Computed properties of Ru4Rh3Co (Pm)

The starting structure is that of Ru (P6_3/mmc), with 3/8 of the Ru replaced by Rh and 1/8 of the Ru replaced by Co in one ordered arrangement.

Method
We optimised the atoms and lattice with plane-wave PBEsol in VASP, keeping the symmetry. We then ran r2SCAN (VASP) on the result. For comparison we relaxed it with the machine-learned potential MACE-MPA-0.

Computing times, on virtual CPUs of a shared Intel Xeon server
Method | k-points | One run
PBEsol (VASP) | 8×15×5 | not given
r2SCAN (VASP) | 8×15×5 | not given
MACE-MPA-0 | n/a | under 1 s on 1 CPU
PBEsol+DMFT (w2dynamics) | 14×8×4 | 23 min on 16 CPUs
One run is the wall time to compute the 8-atom cell from scratch, at fixed geometry with those k-points, plus any analysis of its bands, orbitals and charges, which differs between methods. DMFT's k-points and times are for primitive cells, which can have fewer atoms, and one run covers its bands and all the iterations of its loop.

The density of states is a broadened average over interpolated bands, and can be 20% or more from the value at the Fermi level itself. The spins were started parallel, and another order may lie lower.

Structure
data_Ru4Rh3Co
_symmetry_space_group_name_H-M 'Pm'
_symmetry_Int_Tables_number 6
_cell_length_a 4.63
_cell_length_b 2.673
_cell_length_c 8.453
_cell_angle_alpha 90
_cell_angle_beta 90.01
_cell_angle_gamma 90
loop_
_atom_site_label
_atom_site_fract_x
_atom_site_fract_y
_atom_site_fract_z
Co1 0.1644 0 0.1281
Ru1 0.1668 0 0.6221
Ru2 0.3287 0.5 0.3715
Ru3 0.8366 0 0.876
Ru4 0.8369 0 0.3737
Rh1 0.3296 0.5 0.8789
Rh2 0.6653 0.5 0.6235
Rh3 0.6716 0.5 0.1262

Properties
Formation energy (eV/atom): PBEsol gives 0.047, MACE-MPA-0 gives 0.055
Spin moment per atom (μB): PBEsol gives 0.21, r2SCAN gives 0.31
Volume per atom (Å³): PBEsol gives 13.07, MACE-MPA-0 gives 13.63
Bulk modulus (GPa): MACE-MPA-0 gives 300
Density of states at E_F (states/eV per atom): PBEsol gives 1.11, r2SCAN gives 0.97

It has no band gap in PBEsol, and the states at the Fermi level are mainly Ru d and Rh d. Dynamical mean-field theory (PBEsol+DMFT in w2dynamics; U = 7.3 eV and J = 0.88 eV on Co d; U = 4.5 eV and J = 0.67 eV on Rh d; U = 4.7 eV and J = 0.62 eV on Ru d) describes the paramagnet at 600 K. Such results depend on U and J. The paramagnet is a Fermi liquid. It has a mass enhancement of 1.4 and no large unscreened d moment.

Stability
At 0 K, MACE-MPA-0 finds no imaginary vibration in a supercell of 64 atoms. In PBEsol it is unstable against its elements.